Relaxed structures: HfSiP2I2

In HfSiP2I2 at 0.5 GPa, every I atom was replaced by Cl or Br. Each began in the structure of HfSiP2I2, and the atoms and the lattice relaxed at 0.5 GPa within its symmetry.

HfSiP2Cl2 (Pm), at 0.5 GPa, relaxed in r2SCAN+D3(BJ) (VASP):
{"group": "Pm", "cell": {"a": 5.872, "b": 3.542, "c": 6.76, "beta": 90.47}, "sites": [["Cl", "1a", 0.758, 0, 0.6288], ["Cl", "1b", 0.2617, 0.5, 0.7799], ["Hf", "1b", 0.0329, 0.5, 0.4968], ["P", "1a", 0.262, 0, 0.3117], ["P", "1b", 0.7326, 0.5, 0.1401], ["Si", "1a", 0.9527, 0, 0.1427]]}

HfSiP2Cl2 (Pm), at 0.5 GPa, relaxed in rev-vdW-DF2 (VASP):
{"group": "Pm", "cell": {"a": 5.756, "b": 3.538, "c": 6.688, "beta": 90.25}, "sites": [["Cl", "1a", 0.2505, 0, 0.6333], ["Cl", "1b", 0.7428, 0.5, 0.7847], ["Hf", "1b", 0.9716, 0.5, 0.4935], ["P", "1a", 0.7234, 0, 0.3095], ["P", "1b", 0.2726, 0.5, 0.146], ["Si", "1a", 0.0392, 0, 0.133]]}

HfSiP2Br2 (Pm), at 0.5 GPa, relaxed in r2SCAN+D3(BJ) (VASP):
{"group": "Pm", "cell": {"a": 6.144, "b": 3.595, "c": 6.871, "beta": 91.32}, "sites": [["Br", "1a", 0.7504, 0, 0.6287], ["Br", "1b", 0.2682, 0.5, 0.7885], ["Hf", "1b", 0.036, 0.5, 0.4874], ["P", "1a", 0.2501, 0, 0.3094], ["P", "1b", 0.7435, 0.5, 0.1441], ["Si", "1a", 0.9518, 0, 0.142]]}

HfSiP2Br2 (Pm), at 0.5 GPa, relaxed in rev-vdW-DF2 (VASP):
{"group": "Pm", "cell": {"a": 6.032, "b": 3.597, "c": 6.806, "beta": 90.65}, "sites": [["Br", "1a", 0.7422, 0, 0.632], ["Br", "1b", 0.2632, 0.5, 0.7943], ["Hf", "1b", 0.0331, 0.5, 0.4842], ["P", "1a", 0.263, 0, 0.3085], ["P", "1b", 0.7394, 0.5, 0.1479], ["Si", "1a", 0.9591, 0, 0.1331]]}
